Relaxed structures: Ca2PtPd3Al4

One point defect at a time was put into Ca2PtPd3Al4: Al vacancy (site 3 of 3); Pt-on-Pd antisite (5-fold site); C interstitial. The perfect cell has 30 atoms. Its lattice was held, and the atoms relaxed.

Ca2PtPd3Al4 (P-4m2), relaxed in r2SCAN:
{"group": "P-4m2", "cell": {"a": 4.349, "c": 9.971}, "sites": [["Al", "1c", 0.5, 0.5, 0.5], ["Al", "1d", 0, 0, 0.5], ["Al", "2g", 0, 0.5, 0.1218], ["Ca", "2g", 0, 0.5, 0.7568], ["Pd", "1a", 0, 0, 0], ["Pd", "2g", 0, 0.5, 0.3698], ["Pt", "1b", 0.5, 0.5, 0]]}

Ca2PtPd3Al4 (P-4m2), relaxed in PBEsol:
{"group": "P-4m2", "cell": {"a": 4.316, "c": 9.969}, "sites": [["Al", "1c", 0.5, 0.5, 0.5], ["Al", "1d", 0, 0, 0.5], ["Al", "2g", 0, 0.5, 0.1232], ["Ca", "2g", 0, 0.5, 0.7571], ["Pd", "1a", 0, 0, 0], ["Pd", "2g", 0, 0.5, 0.3696], ["Pt", "1b", 0.5, 0.5, 0]]}

A neutral Al vacancy (site 3 of 3) in Ca2PtPd3Al4 (P-4m2), 30-atom cell, relaxed in r2SCAN:
29
Lattice="4.3492 4.3492 0 -8.6983 4.3492 0 0 0 9.9711" pbc="T T T"
Pt -2.175 6.524 0.01
Al 2.175 4.349 1.138
Al -6.589 4.349 1.166
Al -2.11 4.349 1.166
Ca -4.283 2.152 2.382
Ca 0 2.175 2.401
Ca -4.415 6.546 2.382
Pd -6.534 4.35 3.686
Pd -2.164 4.349 3.686
Pd 2.175 4.349 3.689
Al 0.002 0.068 5.026
Al -2.11 2.174 5.027
Al 2.11 2.175 5.027
Al -4.349 4.349 5.011
Al -0.002 4.281 5.026
Al -2.175 6.524 5.018
Pd 0.03 6.481 6.319
Pd -4.379 6.567 6.319
Pd 0 2.175 6.486
Ca -2.216 4.32 7.593
Ca 2.175 4.349 7.573
Ca -6.482 4.378 7.593
Al 0.009 6.372 8.847
Al -4.358 6.676 8.847
Pd -0.035 0.376 9.77
Pd 0.035 3.974 9.77
Pt -2.155 2.184 9.936
Pt 2.155 2.165 9.936
Pd -4.349 4.349 9.934

A neutral Al vacancy (site 3 of 3) in Ca2PtPd3Al4 (P-4m2), 30-atom cell, relaxed in PBEsol:
29
Lattice="4.3163 4.3163 0 -8.6327 4.3163 0 0 0 9.969" pbc="T T T"
Pt -2.158 6.475 0.017
Al 2.158 4.316 1.133
Al -6.547 4.321 1.178
Al -2.086 4.311 1.178
Ca -4.246 2.134 2.38
Ca 0 2.158 2.392
Ca -4.387 6.498 2.38
Pd -6.492 4.324 3.686
Pd -2.14 4.309 3.686
Pd 2.158 4.316 3.681
Al -0.004 0.083 5.041
Al -2.078 2.154 5.041
Al 2.078 2.163 5.041
Al 0.004 4.234 5.041
Al -4.316 4.316 5.006
Al -2.158 6.475 5.015
Pd 0.032 6.431 6.318
Pd -4.348 6.518 6.318
Pd 0 2.158 6.568
Ca -6.424 4.341 7.589
Ca -2.208 4.292 7.589
Ca 2.158 4.316 7.572
Al 0.004 6.316 8.833
Al -4.321 6.633 8.833
Pd -0.032 0.394 9.735
Pd 0.032 3.922 9.735
Pt 2.129 2.144 9.908
Pt -2.129 2.172 9.908
Pd -4.316 4.316 9.932

A neutral Pt-on-Pd antisite (5-fold site) in Ca2PtPd3Al4 (P-4m2), 30-atom cell, relaxed in r2SCAN:
30
Lattice="4.3492 4.3492 0 -8.6983 4.3492 0 0 0 9.9711" pbc="T T T"
Pd -4.349 4.349 0.004
Pt -2.175 6.524 0.005
Al -6.522 4.347 1.219
Al 2.175 4.349 1.199
Al -2.177 4.351 1.219
Ca 0 2.175 2.422
Ca -4.354 6.528 2.428
Ca 0.005 6.519 2.428
Pd -2.173 4.347 3.692
Pd 2.175 4.349 3.671
Pd -6.526 4.352 3.692
Al -2.171 2.165 4.998
Al 2.171 2.184 4.998
Al -4.349 4.349 4.979
Al 0.009 4.346 4.998
Al 4.34 4.352 4.998
Al -2.175 6.524 4.979
Pd -4.357 2.183 6.286
Pt 0 2.175 6.278
Pd -4.341 6.515 6.286
Ca -2.164 4.339 7.542
Ca 2.175 4.349 7.545
Ca -6.534 4.36 7.542
Al 0 2.175 8.732
Al -4.35 2.176 8.761
Al -4.348 6.523 8.761
Pd 0.004 0.005 9.969
Pt -2.17 2.179 9.969
Pt 2.17 2.171 9.969
Pd -0.004 4.344 9.969

A neutral Pt-on-Pd antisite (5-fold site) in Ca2PtPd3Al4 (P-4m2), 30-atom cell, relaxed in PBEsol:
30
Lattice="4.3163 4.3163 0 -8.6327 4.3163 0 0 0 9.969" pbc="T T T"
Pd -4.316 4.316 0.003
Pt -2.158 6.475 0.004
Al -6.473 4.315 1.232
Al -2.16 4.318 1.232
Al 2.158 4.316 1.216
Ca 0 2.158 2.42
Ca -4.319 6.478 2.424
Ca 0.003 6.471 2.424
Pd -6.477 4.319 3.688
Pd -2.156 4.313 3.688
Pd 2.158 4.316 3.671
Al -2.158 2.15 4.994
Al 2.158 2.166 4.994
Al -4.316 4.316 4.977
Al 0.007 4.316 4.994
Al 4.309 4.316 4.994
Al -2.158 6.475 4.977
Pd -4.325 2.167 6.287
Pt 0 2.158 6.282
Pd -4.308 6.466 6.287
Ca -6.485 4.327 7.543
Ca -2.148 4.306 7.543
Ca 2.158 4.316 7.545
Al -4.318 2.16 8.745
Al 0 2.158 8.726
Al -4.315 6.473 8.745
Pd 0.003 0.003 9.968
Pt -2.156 2.161 9.968
Pt 2.156 2.155 9.968
Pd -0.003 4.313 9.968

A neutral C interstitial in Ca2PtPd3Al4 (P-4m2), 30-atom cell, relaxed in r2SCAN:
31
Lattice="4.3492 4.3492 0 -8.6983 4.3492 0 0 0 9.9711" pbc="T T T"
Pt -2.175 2.104 0.043
Pd -4.121 4.268 0.117
Pd 4.121 4.29 0.117
Al -6.524 4.279 1.054
Al -1.712 4.252 1.335
Al 1.712 4.306 1.335
Ca -4.349 6.454 2.364
Ca -0.008 1.842 2.454
Ca -4.341 2.366 2.454
C 0 4.279 2.665
Pd -6.524 4.279 3.608
Pd 2.246 4.239 3.74
Pd -2.246 4.319 3.74
Al 0 4.279 4.769
Al -2.175 2.104 5.021
Al -4.382 4.332 5.016
Al -6.44 6.382 4.995
Al -2.258 6.525 4.995
Al -4.317 8.575 5.016
Pd 0.043 2.106 6.206
Pd -0.043 6.452 6.206
Pd -4.349 6.454 6.42
Ca 2.143 4.241 7.474
Ca -2.143 4.317 7.474
Ca -6.524 4.279 7.611
Al -0.049 1.988 8.687
Al -4.3 2.221 8.687
Al -4.349 6.454 8.903
Pd 0 4.279 9.548
Pt 2.098 2.161 9.968
Pt -2.098 6.397 9.968

A neutral C interstitial in Ca2PtPd3Al4 (P-4m2), 30-atom cell, relaxed in PBEsol:
31
Lattice="4.3163 4.3163 0 -8.6327 4.3163 0 0 0 9.969" pbc="T T T"
Pt -2.158 2.089 0.043
Pd -4.082 4.241 0.13
Pd 4.082 4.253 0.13
Al -6.475 4.247 1.066
Al -1.682 4.219 1.332
Al 1.682 4.275 1.332
Ca -4.316 6.405 2.364
Ca -0.016 1.824 2.459
Ca -4.3 2.353 2.459
C 0 4.247 2.704
Pd -6.475 4.247 3.603
Pd 2.197 4.207 3.72
Pd -2.197 4.286 3.72
Al 0 4.247 4.822
Al -2.158 2.089 5.012
Al -4.335 4.298 5.003
Al -6.399 6.341 4.989
Al -2.234 6.469 4.989
Al -4.298 8.511 5.003
Pd 0.041 2.085 6.216
Pd -0.041 6.408 6.216
Pd -4.316 6.405 6.413
Ca 2.131 4.209 7.47
Ca -2.131 4.284 7.47
Ca -6.475 4.247 7.602
Al -0.049 1.956 8.675
Al -4.267 2.221 8.675
Al -4.316 6.405 8.885
Pd 0 4.247 9.522
Pt 2.079 2.15 9.967
Pt -2.079 6.344 9.967
